Relaxed structures: Ga5As4Sb

Films of Ga5As4Sb with (010) faces were cut to different thicknesses. Each has the bulk's composition, and bare surfaces. Indices refer to the conventional cell of the ordered crystal (Cm). On the cubic axes of the simpler crystal in which As and Sb aren't told apart, (010) is of the type {110}. The in-plane lattice was held at the bulk's, and all atoms relaxed.

The (010) surface of Ga5As4Sb (Cm), 8.2 Å film, relaxed in PBEsol (VASP):
40
Lattice="12.1792 -0.0006 0 -2.7001 9.5836 0 0 0 19.136" pbc="T T F"
Sb 1.381 8.148 6.076
As 10.932 0.382 6.286
As 5.393 2.43 6.294
As 0.087 4.281 6.3
As 6.725 6.274 6.271
Ga 10.541 2.69 6.939
Ga 3.594 0.976 7.022
Ga 5.005 4.718 7.045
Ga -0.48 6.54 7.011
Ga 6.367 8.564 7.019
Ga 6.501 1.899 8.437
Ga 7.92 5.916 8.397
Ga 2.659 7.665 8.367
Ga 12.074 0.049 8.453
Ga 1.208 3.904 8.467
As 1.877 1.532 8.649
Sb 8.661 3.395 8.585
As 3.268 5.289 8.631
As 9.993 7.235 8.605
As 4.614 9.15 8.593
As 10.707 0.497 10.505
As 5.253 2.443 10.531
As -0.125 4.359 10.543
As 6.616 6.324 10.487
Sb 1.221 8.187 10.551
Ga 3.18 1.125 10.739
Ga 4.634 4.841 10.683
Ga -0.939 6.691 10.699
Ga 5.947 8.696 10.669
Ga 10.099 2.873 10.769
Ga 6.959 1.748 12.125
Ga 1.627 3.773 12.117
Ga 8.334 5.767 12.114
Ga -2.434 9.51 12.091
Ga 3.101 7.482 12.197
As 10.133 7.222 12.842
As 4.827 9.073 12.836
As 1.986 1.482 12.865
As 3.493 5.174 12.85
Sb 8.82 3.355 13.06
